Relaxed structures: HfTiTe10

Sheets with different numbers of (001) layers were taken from layered HfTiTe10, stacked as in the bulk. Indices refer to the conventional cell of the ordered crystal (Amm2). Each sheet stands free in vacuum, and its atoms and in-plane lattice relaxed.

HfTiTe10 (Amm2), relaxed in PBE+D3(BJ) (VASP):
{"group": "Amm2", "cell": {"a": 13.576, "b": 3.894, "c": 14.115}, "sites": [["Hf", "2a", 0, 0, 0.3126], ["Te", "2a", 0, 0, 0.6554], ["Te", "2b", 0.5, 0, 0.3393], ["Te", "4c", 0.1033, 0, 0.9301], ["Te", "4c", 0.1861, 0, 0.2049], ["Te", "4c", 0.3193, 0, 0.7927], ["Te", "4c", 0.3989, 0, 0.075], ["Ti", "2b", 0.5, 0, 0.6871]]}

A sheet of HfTiTe10 (Amm2), 1 layer, relaxed in PBE+D3(BJ) (VASP):
12
Lattice="13.6609 0 0 0 3.9041 0 0 0 18.014" pbc="T T F"
Te 5.462 0 6.502
Te 8.199 0 6.502
Te 0 1.952 7.624
Ti 6.83 1.952 8.085
Te 2.535 0 8.336
Te 11.126 0 8.336
Te 4.362 1.952 9.565
Te 9.299 1.952 9.565
Hf 0 0 9.858
Te 6.83 0 10.229
Te 1.398 1.952 11.526
Te 12.263 1.952 11.526

A sheet of HfTiTe10 (Amm2), 2 layers, relaxed in PBE+D3(BJ) (VASP):
24
Lattice="13.6248 0 0 0 3.8988 0 0 0 25.0745" pbc="T T F"
Te 5.444 0 6.51
Te 8.181 0 6.51
Te 0 1.949 7.594
Ti 6.812 1.949 8.097
Te 2.529 0 8.321
Te 11.095 0 8.321
Te 4.343 1.949 9.573
Te 9.282 1.949 9.573
Hf 0 0 9.831
Te 6.812 0 10.237
Te 1.401 1.949 11.492
Te 12.224 1.949 11.492
Te 5.441 1.949 13.558
Te 8.184 1.949 13.558
Te 0 0 14.718
Ti 6.812 0 15.138
Te 2.533 1.949 15.405
Te 11.092 1.949 15.405
Te 4.356 0 16.628
Te 9.269 0 16.628
Hf 0 1.949 16.938
Te 6.812 1.949 17.285
Te 1.398 0 18.608
Te 12.227 0 18.608
